Relaxed structures: Sr2Ga2Ge

One point defect at a time was put into Sr2Ga2Ge: Ge vacancy; Sr interstitial; Kr interstitial. The perfect cell has 30 atoms. Its lattice was held, and the atoms relaxed.

Sr2Ga2Ge (C2/m), relaxed in PBEsol:
{"group": "C2/m", "cell": {"a": 11.973, "b": 4.207, "c": 11.396, "beta": 113.52}, "sites": [["Ga", "4i", 0.0257, 0, 0.9083], ["Ga", "4i", 0.1173, 0.5, 0.6148], ["Ge", "4i", 0.0708, 0.5, 0.8169], ["Sr", "4i", 0.1035, 0, 0.3972], ["Sr", "4i", 0.2112, 0.5, 0.1444]]}

A neutral Ge vacancy in Sr2Ga2Ge (C2/m), 30-atom cell, relaxed in r2SCAN:
29
Lattice="-6.0448 -6.36 -0.0062 -6.0448 6.36 -0.0062 4.4828 0 -10.5688" pbc="T T T"
Ga -2.391 -1.995 -9.623
Ga 3.78 0 -9.604
Ga -2.391 1.995 -9.623
Sr 0.389 0 -9.084
Sr -5.656 -2.128 -9.023
Sr -5.656 2.128 -9.023
Ge -3.131 -4.234 -8.656
Ge -3.131 4.234 -8.656
Ga -4.697 -4.28 -6.562
Ga -4.697 4.28 -6.562
Sr -2.16 -2.084 -6.448
Sr -8.115 0 -6.391
Ga -4.754 0 -6.389
Sr -2.16 2.084 -6.448
Sr -5.538 -2.156 -4.185
Sr 0.528 0 -4.21
Sr -5.538 2.156 -4.185
Ga -2.896 -4.255 -4.069
Ga -2.943 0 -4.086
Ga -2.896 4.255 -4.069
Ge -4.38 -4.251 -1.967
Ge -4.38 4.251 -1.967
Ge -4.399 0 -1.932
Sr -1.911 -2.126 -1.498
Sr -7.91 0 -1.542
Sr -1.911 2.126 -1.498
Ga -11.33 0 -0.968
Ga -5.296 -2.14 -0.906
Ga -5.296 2.14 -0.906

A neutral Ge vacancy in Sr2Ga2Ge (C2/m), 30-atom cell, relaxed in PBEsol:
29
Lattice="-5.9863 -6.3103 0.028 -5.9863 6.3103 0.028 4.4991 0 -10.4708" pbc="T T T"
Ga -2.355 -1.915 -9.496
Ga 3.78 0 -9.513
Ga -2.355 1.915 -9.496
Sr 0.455 0 -8.963
Sr -5.578 -2.113 -8.886
Sr -5.578 2.113 -8.886
Ge -3.059 -4.175 -8.533
Ge -3.059 4.175 -8.533
Ga -4.604 -4.225 -6.432
Sr -2.071 -2.057 -6.354
Sr -2.071 2.057 -6.354
Ga -4.604 4.225 -6.432
Sr -7.993 0 -6.276
Ga -4.647 0 -6.321
Sr 0.541 0 -4.162
Sr -5.467 -2.129 -4.104
Sr -5.467 2.129 -4.104
Ga -2.852 -4.202 -4.031
Ga -2.875 0 -4.022
Ga -2.852 4.202 -4.031
Ge -4.315 -4.21 -1.91
Ge -4.327 0 -1.887
Ge -4.315 4.21 -1.91
Sr -1.876 -2.115 -1.469
Sr -7.83 0 -1.526
Sr -1.876 2.115 -1.469
Ga -5.238 -2.111 -0.854
Ga -11.221 0 -0.899
Ga -5.238 2.111 -0.854

A neutral Sr interstitial in Sr2Ga2Ge (C2/m), 30-atom cell, relaxed in r2SCAN:
31
Lattice="-6.0448 -6.36 -0.0062 -6.0448 6.36 -0.0062 4.4828 0 -10.5688" pbc="T T T"
Ga -2.235 -2.12 -9.619
Sr -5.51 -2.12 -9.519
Ga -2.058 2.194 -9.353
Ga -2.058 6.286 -9.353
Sr 0.333 0.068 -9.037
Sr -5.711 2.052 -9.043
Ge -3.256 -4.227 -8.767
Ge -3.256 -0.013 -8.767
Ge -3.519 4.24 -8.796
Sr -1.251 4.24 -6.81
Ga -4.864 -3.966 -6.709
Ga -4.864 -0.274 -6.709
Ga -4.62 4.24 -6.471
Sr -2.1 -2.12 -6.414
Sr -8.389 0.604 -6.196
Sr -2.344 1.516 -6.19
Sr 0.637 0.103 -4.206
Sr -5.408 2.017 -4.212
Ga -2.858 4.24 -4.211
Sr -5.418 -2.12 -4.092
Ga -2.724 -3.804 -3.808
Ga -2.724 -0.436 -3.808
Ge -4.26 4.24 -2.051
Ge -4.319 -4.214 -1.855
Ge -4.319 -0.026 -1.855
Sr -7.893 0.04 -1.56
Sr -1.848 2.08 -1.554
Sr -1.779 -2.12 -1.297
Ga -11.448 -0.001 -1.074
Ga -5.403 2.121 -1.068
Ga -5.253 -2.12 -0.911

A neutral Sr interstitial in Sr2Ga2Ge (C2/m), 30-atom cell, relaxed in PBEsol:
31
Lattice="-5.9863 -6.3103 0.028 -5.9863 6.3103 0.028 4.4991 0 -10.4708" pbc="T T T"
Ga -2.198 -2.103 -9.555
Sr -5.402 -2.103 -9.37
Ga -1.996 2.191 -9.219
Ga -1.996 6.222 -9.219
Sr 0.38 0.115 -8.912
Sr -5.606 1.988 -8.884
Ge -3.501 4.207 -8.718
Ge -3.17 -4.186 -8.632
Ge -3.17 -0.021 -8.632
Sr -1.229 4.207 -6.75
Ga -4.707 -3.801 -6.506
Ga -4.707 -0.406 -6.506
Sr -1.915 -2.103 -6.391
Ga -4.528 4.207 -6.369
Sr -8.283 0.595 -6.058
Sr -2.297 1.509 -6.086
Sr 0.633 0.107 -4.168
Ga -2.821 4.207 -4.153
Sr -5.353 1.997 -4.14
Sr -5.472 -2.103 -3.943
Ga -2.733 -3.666 -3.848
Ga -2.733 -0.541 -3.848
Ge -4.208 4.207 -2.012
Ge -4.255 -4.183 -1.838
Ge -4.255 -0.024 -1.838
Sr -7.809 0.058 -1.485
Sr -1.823 2.045 -1.513
Sr -1.735 -2.103 -1.308
Ga -11.318 0.003 -0.989
Ga -5.332 2.101 -1.017
Ga -5.081 -2.103 -0.799

A neutral Kr interstitial in Sr2Ga2Ge (C2/m), 30-atom cell, relaxed in r2SCAN:
31
Lattice="-6.0448 -6.36 -0.0062 -6.0448 6.36 -0.0062 4.4828 0 -10.5688" pbc="T T T"
Sr -5.636 -2.12 -9.627
Ga -2.384 -2.12 -9.59
Ga 3.814 -0.011 -9.541
Ga -2.23 2.131 -9.547
Sr 0.328 -0.034 -9.063
Sr -5.717 2.154 -9.069
Ge -3.265 4.24 -8.678
Ge -3.285 -4.282 -8.611
Ge -3.285 0.042 -8.611
Kr -6.003 -2.12 -6.791
Ga -4.619 4.24 -6.476
Ga -4.656 -4.892 -6.418
Sr -2.174 -2.12 -6.366
Sr -8.04 0.035 -6.366
Ga -4.656 0.652 -6.418
Sr -1.995 2.085 -6.36
Ga -3.014 -4.39 -4.101
Sr 0.392 -0.084 -4.139
Ga -3.014 0.15 -4.101
Sr -5.653 2.204 -4.145
Ga -2.863 4.24 -4.092
Sr -5.465 -2.12 -3.909
Ge -4.432 4.24 -2.068
Ge -4.386 -4.268 -1.897
Ge -4.386 0.028 -1.897
Sr -1.962 -2.12 -1.502
Sr -7.979 0.011 -1.515
Sr -1.934 2.109 -1.508
Ga -11.494 0.019 -1.043
Ga -5.449 2.101 -1.037
Ga -5.276 -2.12 -0.831

A neutral Kr interstitial in Sr2Ga2Ge (C2/m), 30-atom cell, relaxed in PBEsol:
31
Lattice="-5.9863 -6.3103 0.028 -5.9863 6.3103 0.028 4.4991 0 -10.4708" pbc="T T T"
Sr -5.561 -2.103 -9.48
Ga -2.335 -2.103 -9.473
Ga 3.829 -0.006 -9.446
Ga -2.157 2.11 -9.418
Sr 0.364 -0.04 -8.965
Sr -5.623 2.143 -8.937
Ge -3.227 -4.251 -8.492
Ge -3.227 0.044 -8.492
Ge -3.178 4.207 -8.538
Kr -5.797 -2.103 -6.658
Ga -4.541 4.207 -6.355
Ga -4.581 -4.902 -6.325
Sr -2.118 -2.103 -6.282
Sr -7.892 0.021 -6.255
Ga -4.581 0.695 -6.325
Sr -1.906 2.083 -6.283
Ga -2.975 -4.376 -4.053
Sr 0.369 -0.088 -4.089
Ga -2.975 0.169 -4.053
Sr -5.617 2.192 -4.061
Ga -2.827 4.207 -4.066
Sr -5.409 -2.103 -3.802
Ge -4.364 4.207 -2.03
Ge -4.305 -4.24 -1.842
Ge -4.305 0.033 -1.842
Sr -1.925 -2.103 -1.469
Sr -1.902 2.105 -1.475
Sr -7.889 -0.002 -1.447
Ga -11.378 0.017 -0.977
Ga -5.392 2.086 -1.005
Ga -5.193 -2.103 -0.772
